Cubic Pd2Ni3Si3As6 from first principles

The starting structure is that of Ag3Sn2Si3P6 (I-43m), with Ag replaced by Ni, Sn replaced by Pd, and P replaced by As.

Method
VASP relaxed the atoms and the lattice in PBE, with PBE PAW potentials (Si, Ni_pv, As, Pd), a 520 eV cutoff, Gaussian smearing of 0.1 eV and 4×4×4 k-points along the computed cell's own vectors. The spins are collinear and spin–orbit coupling is left out, so no moment has an orbital part. An atom's moment is the part within a sphere round it, so the atoms' moments needn't add up to the cell's.

Computing times, on virtual CPUs of a shared server
Method | k-points | Work | Runs | Total CPU time
PBE (VASP) | 4×4×4 | 1 cell of 28 atoms, relaxed | 4 | 3.9 h
A total includes any relaxation, mostly from another method's geometry, and further runs for band edges, spin states, other properties or references, whose cells and meshes can differ.

The PBE formation energy is against the pure elements, each relaxed by the same method, and has no fitted corrections. In a test on known compounds, such values lay typically 0.05 eV per atom from measured enthalpies, and over 0.18 in one case of ten. It doesn't show whether the crystal is stable against other compounds.

Structure
The crystal is cubic, I-43m (No. 217), with a = 9.973 Å. These and the sites are of the conventional cell, and the computed one has 28 atoms.

Element | Site | Position | Spin moment in PBE (μB)
Si | 12d | 0, 1/4, 1/2 | 0.00
Ni | 12e | 0, 0, 0.1783 | 0.00
As | 24g | 0.1206, 0.1206, 0.6609 | 0.00
Pd | 8c | 0.1998, 0.1998, 0.1998 | 0.00

Results
Net spin moment of the 28-atom cell: PBE gives 0.00 μB
Formation energy: PBE gives 0.001 eV/atom
Volume: PBE gives 17.71 Å³ per atom

In PBE the state given has no atom with a moment of 0.1 μB or more, and no gap or one of under 0.1 eV. Its spins started with sizes of 1.5 μB on Ni. The crystal was first relaxed from a start with parallel spins, and two other patterns of signs were then tried at that geometry. Both ended with much the same moments as the first. An order that wasn't tried may lie lower. The relaxation kept the symmetry of the atoms and their starting spins. Any distortions of under 0.02 Å were then averaged out.